Relaxed structures: InAlS3

Biaxial strain was applied to InAlS3 in the (0001) plane. Positive strain is tensile. Indices refer to the conventional cell of the ordered crystal (R3c). The atoms and the rest of the lattice relaxed, so that the only stress is the imposed one.

InAlS3 (R3c), -2% biaxial strain in the (0001) plane, relaxed in PBEsol (GPAW):
{"group": "R3c", "cell": {"a": 6.176, "c": 17.066}, "sites": [["Al", "6a", 0, 0, 0.1527], ["In", "6a", 0, 0, 0.3581], ["S", "18b", 0.0155, 0.383, 0.9131]]}
